Relaxed structures: CoNi2Zn

Films of CoNi2Zn with (11-20) faces were cut to different thicknesses. Each has the bulk's composition, and bare surfaces. The in-plane lattice was held at the bulk's, and all atoms relaxed.

The (11-20) surface of CoNi2Zn (R-3m), 3.8 Å film, spin-polarized, relaxed in PBEsol:
12
Lattice="8.1941 0.0002 0 -0.7646 4.2671 0 0 0 15.5031" pbc="T T F"
Zn 4.097 0 6.376
Ni 1.795 1.083 6.602
Ni 5.635 3.185 6.602
Co -0.382 2.134 6.662
Co 0 0 7.752
Ni 5.955 1.034 7.752
Zn 3.715 2.134 7.752
Ni 1.475 3.234 7.752
Co -0.382 2.134 8.841
Ni 1.795 1.083 8.901
Ni 5.635 3.185 8.901
Zn 4.097 0 9.127

The (11-20) surface of CoNi2Zn (R-3m), 3.8 Å film, spin-polarized, relaxed in r2SCAN:
12
Lattice="8.2833 0.0103 0 -0.7676 4.2841 0 0 0 15.5031" pbc="T T F"
Zn 4.142 0.005 6.406
Ni 1.82 1.09 6.609
Ni 5.696 3.204 6.609
Co -0.384 2.142 6.675
Co 0 0 7.752
Ni 6.016 1.046 7.752
Zn 3.758 2.147 7.752
Ni 1.499 3.248 7.752
Co -0.384 2.142 8.828
Ni 1.82 1.09 8.894
Ni 5.696 3.204 8.894
Zn 4.142 0.005 9.097

The (11-20) surface of CoNi2Zn (R-3m), 5.0 Å film, spin-polarized, relaxed in PBEsol:
16
Lattice="8.1941 0.0002 0 -0.7646 4.2671 0 0 0 16.7546" pbc="T T F"
Zn 4.097 0 6.308
Ni 1.783 1.073 6.627
Ni 5.647 3.194 6.627
Co -0.382 2.134 6.715
Zn 3.715 2.134 7.617
Co 0 0 7.732
Ni 5.955 1.026 7.695
Ni 1.474 3.241 7.695
Co -0.382 2.134 9.023
Zn 4.097 0 9.138
Ni 1.857 1.107 9.059
Ni 5.573 3.16 9.059
Co 0 0 10.039
Ni 6.029 1.06 10.128
Ni 1.4 3.207 10.128
Zn 3.715 2.134 10.447

The (11-20) surface of CoNi2Zn (R-3m), 5.0 Å film, spin-polarized, relaxed in r2SCAN:
16
Lattice="8.2833 0.0103 0 -0.7676 4.2841 0 0 0 16.7546" pbc="T T F"
Zn 4.142 0.005 6.331
Ni 1.808 1.089 6.636
Ni 5.708 3.206 6.636
Co -0.384 2.142 6.716
Zn 3.758 2.147 7.621
Co 0 0 7.72
Ni 6.016 1.044 7.667
Ni 1.5 3.25 7.667
Co -0.384 2.142 9.035
Zn 4.142 0.005 9.133
Ni 1.883 1.108 9.088
Ni 5.632 3.186 9.088
Co 0 0 10.038
Ni 6.092 1.064 10.119
Ni 1.424 3.231 10.119
Zn 3.758 2.147 10.424

The (11-20) surface of CoNi2Zn (R-3m), 6.3 Å film, spin-polarized, relaxed in PBEsol:
20
Lattice="8.1941 0.0002 0 -0.7646 4.2671 0 0 0 18.0061" pbc="T T F"
Zn 4.097 0 6.325
Ni 1.772 1.047 6.629
Ni 5.658 3.22 6.629
Co -0.382 2.134 6.715
Zn 3.715 2.134 7.592
Ni 5.963 1.043 7.729
Ni 1.467 3.224 7.729
Co 0 0 7.783
Zn 4.097 0 9.003
Ni 1.846 1.106 9.003
Co -0.382 2.134 9.003
Ni 5.584 3.161 9.003
Co 0 0 10.223
Ni 5.963 1.043 10.277
Ni 1.467 3.224 10.277
Zn 3.715 2.134 10.414
Co -0.382 2.134 11.292
Ni 1.772 1.047 11.377
Ni 5.658 3.22 11.377
Zn 4.097 0 11.681

The (11-20) surface of CoNi2Zn (R-3m), 6.3 Å film, spin-polarized, relaxed in r2SCAN:
20
Lattice="8.2833 0.0103 0 -0.7676 4.2841 0 0 0 18.0061" pbc="T T F"
Zn 4.142 0.005 6.348
Ni 1.801 1.061 6.638
Ni 5.715 3.234 6.638
Co -0.384 2.142 6.699
Zn 3.758 2.147 7.601
Ni 6.029 1.066 7.722
Ni 1.486 3.228 7.722
Co 0 0 7.758
Zn 4.142 0.005 9.003
Ni 1.863 1.097 9.003
Co -0.384 2.142 9.003
Ni 5.653 3.198 9.003
Co 0 0 10.248
Ni 6.029 1.066 10.284
Ni 1.486 3.228 10.284
Zn 3.758 2.147 10.405
Co -0.384 2.142 11.307
Ni 1.801 1.061 11.368
Ni 5.715 3.234 11.368
Zn 4.142 0.005 11.658

The (11-20) surface of CoNi2Zn (R-3m), 7.5 Å film, spin-polarized, relaxed in PBEsol:
24
Lattice="8.1941 0.0002 0 -0.7646 4.2671 0 0 0 19.2577" pbc="T T F"
Zn 4.097 0 6.28
Ni 1.771 1.047 6.62
Ni 5.658 3.22 6.62
Co -0.382 2.134 6.739
Zn 3.715 2.134 7.552
Ni 5.974 1.046 7.731
Ni 1.456 3.221 7.731
Co 0 0 7.781
Zn 4.097 0 8.984
Ni 1.837 1.099 9.01
Co -0.382 2.134 9.043
Ni 5.593 3.168 9.01
Co 0 0 10.215
Ni 5.975 1.034 10.247
Ni 1.454 3.233 10.247
Zn 3.715 2.134 10.274
Ni 1.838 1.088 11.527
Co -0.382 2.134 11.477
Ni 5.592 3.179 11.527
Zn 4.097 0 11.706
Co 0 0 12.519
Ni 6.04 1.087 12.638
Ni 1.389 3.18 12.638
Zn 3.715 2.134 12.978

The (11-20) surface of CoNi2Zn (R-3m), 7.5 Å film, spin-polarized, relaxed in r2SCAN:
24
Lattice="8.2833 0.0103 0 -0.7676 4.2841 0 0 0 19.2577" pbc="T T F"
Zn 4.142 0.005 6.307
Ni 1.805 1.065 6.627
Ni 5.711 3.23 6.627
Co -0.384 2.142 6.738
Zn 3.758 2.147 7.56
Ni 6.039 1.055 7.73
Ni 1.477 3.24 7.73
Co 0 0 7.756
Zn 4.142 0.005 8.994
Ni 1.856 1.111 8.995
Ni 5.659 3.183 8.995
Co -0.384 2.142 9.055
Co 0 0 10.203
Ni 6.043 1.041 10.262
Zn 3.758 2.147 10.263
Ni 1.473 3.253 10.262
Ni 1.861 1.098 11.528
Co -0.384 2.142 11.502
Ni 5.655 3.197 11.528
Zn 4.142 0.005 11.697
Co 0 0 12.52
Ni 6.094 1.088 12.631
Ni 1.421 3.207 12.631
Zn 3.758 2.147 12.95
